Relaxed structures: BeCd2SeTe2

Films of BeCd2SeTe2 were cut with (010) or (100) faces. Each has the bulk's composition, and bare surfaces. Indices refer to the conventional cell of the ordered crystal (Imm2). On the tetragonal axes of the simpler crystal in which Se and Te aren't told apart, (010) is of the type {100} and (100) is of the type {100}. The in-plane lattice was held at the bulk's, and all atoms relaxed.

The (100) surface of BeCd2SeTe2 (Imm2), 8.4 Å film, relaxed in HSE06 (VASP):
24
Lattice="18.8153 0 0 0 4.2892 0 0 0 19.3097" pbc="T T F"
Te 7.443 0 6.195
Te 2.482 0 6.4
Se 13.688 0 6.429
Cd 9.003 2.145 6.946
Cd 15.061 2.145 6.873
Be 3.26 2.145 7.36
Cd 0.437 0 8.318
Be 12.659 0 8.36
Te 17.403 2.145 8.357
Te 11.287 2.145 8.498
Cd 6.198 0 8.69
Se 4.563 2.145 9.082
Se 13.971 0 10.227
Cd 15.605 2.145 10.62
Te 1.88 0 10.812
Te 7.995 0 10.953
Be 3.252 2.145 10.95
Cd 9.845 2.145 10.991
Be 12.667 0 11.95
Cd 5.654 0 12.436
Cd 18.411 0 12.364
Se 4.281 2.145 12.881
Te 11.89 2.145 12.91
Te 16.851 2.145 13.115

The (100) surface of BeCd2SeTe2 (Imm2), 8.4 Å film, relaxed in PBEsol (GPAW):
24
Lattice="18.5195 0 0 0 4.2557 0 0 0 19.3097" pbc="T T F"
Te 7.285 0 6.241
Te 2.442 0 6.395
Se 13.482 0 6.422
Cd 14.824 2.128 6.932
Cd 8.808 2.128 7.022
Be 3.209 2.128 7.368
Cd 0.457 0 8.333
Be 12.455 0 8.359
Te 17.163 2.128 8.356
Te 11.102 2.128 8.503
Cd 6.118 0 8.742
Se 4.512 2.128 9.099
Se 13.772 0 10.211
Cd 15.378 2.128 10.568
Te 1.842 0 10.807
Te 7.903 0 10.953
Be 3.195 2.128 10.951
Cd 9.717 2.128 10.976
Be 12.469 0 11.942
Cd 18.067 0 12.288
Cd 5.564 0 12.377
Se 4.222 2.128 12.888
Te 11.701 2.128 12.914
Te 16.545 2.128 13.068

The (100) surface of BeCd2SeTe2 (Imm2), 8.4 Å film, relaxed in r2SCAN (VASP):
24
Lattice="18.7971 0 0 0 4.2976 0 0 0 19.3097" pbc="T T F"
Te 7.399 0 6.201
Te 2.498 0 6.39
Se 13.683 0 6.412
Cd 15.044 2.149 6.891
Cd 8.948 2.149 6.976
Be 3.276 2.149 7.356
Cd 0.46 0 8.319
Be 12.645 0 8.343
Te 17.406 2.149 8.342
Te 11.263 2.149 8.482
Cd 6.199 0 8.718
Se 4.565 2.149 9.096
Se 13.963 0 10.214
Cd 15.597 2.149 10.591
Te 1.864 0 10.827
Te 8.007 0 10.968
Be 3.246 2.149 10.967
Cd 9.858 2.149 10.991
Be 12.675 0 11.953
Cd 18.347 0 12.334
Cd 5.646 0 12.419
Se 4.284 2.149 12.898
Te 11.897 2.149 12.919
Te 16.798 2.149 13.108
